Relaxed structures: AlVS4

In AlVS4, every V atom was replaced by As or Ta. Each began in the structure of AlVS4, and the atoms and the lattice relaxed within its symmetry.

AlAsS4 (Cmmm), unstable to distortion according to a learned potential, relaxed in PBEsol (GPAW):
{"group": "Cmmm", "cell": {"a": 7.823, "b": 7.962, "c": 3.656}, "sites": [["Al", "2a", 0, 0, 0], ["As", "2c", 0, 0.5, 0.5], ["S", "4h", 0.1879, 0, 0.5], ["S", "4i", 0, 0.3034, 0]]}

AlAsS4 (Cmmm), held on the lattice of AlVS4, relaxed in PBEsol (GPAW):
{"group": "Cmmm", "cell": {"a": 7.837, "b": 8.133, "c": 3.356}, "sites": [["Al", "2a", 0, 0, 0], ["As", "2c", 0, 0.5, 0.5], ["S", "4h", 0.1938, 0, 0.5], ["S", "4i", 0, 0.3004, 0]]}
